Relaxed structures: RhP2

Films of RhP2 with (100) faces were cut to different thicknesses. Each has the bulk's composition, and bare surfaces. The in-plane lattice was held at the bulk's, and all atoms relaxed.

The (100) surface of RhP2 (P21/c), 5.3 Å film, relaxed in r2SCAN:
12
Lattice="5.8587 -0.0011 0 -0.0017 5.8084 0 0 0 16.5887" pbc="T T F"
P 3.546 3.624 6.638
P 0.616 5.088 6.645
Rh 5.677 2.979 7.156
Rh 2.747 5.732 7.156
P 4.992 0.737 7.272
P 2.064 2.167 7.271
P 5.221 3.639 9.317
P 2.293 5.069 9.317
Rh 4.537 0.074 9.433
Rh 1.607 2.827 9.433
P 0.809 0.719 9.944
P 3.738 2.182 9.951

The (100) surface of RhP2 (P21/c), 5.3 Å film, relaxed in PBEsol:
12
Lattice="5.8259 0.0012 0 0.0005 5.778 0 0 0 16.5887" pbc="T T F"
P 3.531 3.618 6.724
P 0.618 5.048 6.724
P 4.93 0.756 7.247
P 2.018 2.134 7.247
Rh 5.64 2.966 7.158
Rh 2.728 5.702 7.158
P 5.228 3.644 9.342
P 2.315 5.023 9.341
Rh 4.518 0.076 9.431
Rh 1.605 2.813 9.43
P 0.801 0.729 9.865
P 3.715 2.16 9.865

The (100) surface of RhP2 (P21/c), 10.6 Å film, relaxed in r2SCAN:
24
Lattice="5.8587 -0.0011 0 -0.0017 5.8084 0 0 0 21.867" pbc="T T F"
P 3.527 3.591 6.591
P 0.597 5.12 6.592
Rh 5.662 2.952 7.105
Rh 2.731 5.757 7.105
P 4.965 0.727 7.274
P 2.035 2.174 7.274
P 5.047 3.613 9.17
P 2.117 5.097 9.17
Rh 1.385 2.911 9.499
Rh 4.313 5.799 9.498
P 0.687 0.69 10.091
P 3.616 2.211 10.091
P 1.453 3.594 11.776
P 4.381 5.116 11.776
Rh 0.755 0.007 12.368
Rh 3.684 2.895 12.368
P 2.952 0.709 12.697
P 0.022 2.193 12.697
P 3.034 3.632 14.593
P 0.104 5.079 14.593
Rh 2.337 0.048 14.762
Rh 5.266 2.852 14.762
P 4.472 0.686 15.275
P 1.542 2.215 15.276

The (100) surface of RhP2 (P21/c), 10.6 Å film, relaxed in PBEsol:
24
Lattice="5.8259 0.0012 0 0.0005 5.778 0 0 0 21.867" pbc="T T F"
P 3.538 3.591 6.658
P 0.625 5.074 6.658
Rh 5.657 2.939 7.138
Rh 2.744 5.728 7.138
P 4.946 0.737 7.304
P 2.034 2.151 7.304
P 5.012 3.607 9.192
P 2.1 5.059 9.192
Rh 1.372 2.889 9.508
Rh 4.286 5.777 9.508
P 0.666 0.696 10.1
P 3.579 2.192 10.1
P 1.463 3.585 11.767
P 4.376 5.081 11.767
Rh 0.757 0 12.359
Rh 3.67 2.888 12.359
P 2.943 0.718 12.675
P 0.03 2.17 12.675
P 3.009 3.626 14.563
P 0.096 5.04 14.563
Rh 2.298 0.05 14.729
Rh 5.211 2.84 14.729
P 4.417 0.703 15.209
P 1.504 2.186 15.209

The (100) surface of RhP2 (P21/c), 15.8 Å film, relaxed in r2SCAN:
36
Lattice="5.8587 -0.0011 0 -0.0017 5.8084 0 0 0 27.1452" pbc="T T F"
P 3.517 3.59 6.56
P 0.586 5.121 6.561
Rh 5.652 2.952 7.084
Rh 2.722 5.758 7.083
P 4.958 0.725 7.254
P 2.028 2.176 7.254
P 5.037 3.612 9.144
P 2.107 5.098 9.144
Rh 1.375 2.912 9.474
Rh 4.304 5.798 9.474
P 0.678 0.696 10.064
P 3.606 2.205 10.064
P 1.397 3.592 11.761
P 4.325 5.118 11.761
Rh 0.699 0.008 12.356
Rh 3.627 2.893 12.356
P 2.889 0.711 12.687
P 5.817 2.189 12.687
P 2.894 3.615 14.458
P 5.823 5.094 14.458
Rh 5.084 2.911 14.789
Rh 2.154 5.798 14.789
P 4.386 0.687 15.385
P 1.456 2.214 15.384
P 5.105 3.599 17.082
P 2.175 5.11 17.082
Rh 4.408 0.007 17.671
Rh 1.477 2.893 17.671
P 0.746 0.707 18.001
P 3.674 2.193 18.001
P 0.825 3.629 19.891
P 3.753 5.079 19.891
Rh 0.131 0.048 20.062
Rh 3.059 2.853 20.062
P 2.266 0.684 20.584
P 5.195 2.215 20.585

The (100) surface of RhP2 (P21/c), 15.8 Å film, relaxed in PBEsol:
36
Lattice="5.8259 0.0012 0 0.0005 5.778 0 0 0 27.1452" pbc="T T F"
P 3.53 3.589 6.65
P 0.618 5.076 6.65
Rh 5.65 2.937 7.14
Rh 2.738 5.728 7.14
P 4.943 0.735 7.309
P 2.03 2.153 7.309
P 5.004 3.604 9.191
P 2.091 5.061 9.19
Rh 1.365 2.891 9.508
Rh 4.278 5.774 9.508
P 0.659 0.703 10.097
P 3.572 2.184 10.097
P 1.411 3.584 11.777
P 4.325 5.081 11.777
Rh 0.708 0.004 12.367
Rh 3.621 2.884 12.367
P 2.885 0.716 12.695
P 5.798 2.173 12.695
P 2.867 3.605 14.45
P 5.78 5.062 14.45
Rh 5.044 2.894 14.778
Rh 2.131 5.773 14.779
P 4.34 0.697 15.368
P 1.428 2.192 15.368
P 5.093 3.593 17.048
P 2.181 5.073 17.048
Rh 4.387 0.003 17.637
Rh 1.474 2.885 17.637
P 0.748 0.715 17.955
P 3.661 2.173 17.955
P 0.809 3.624 19.836
P 3.722 5.043 19.836
Rh 0.102 0.048 20.005
Rh 3.015 2.84 20.005
P 2.222 0.701 20.495
P 5.135 2.189 20.495
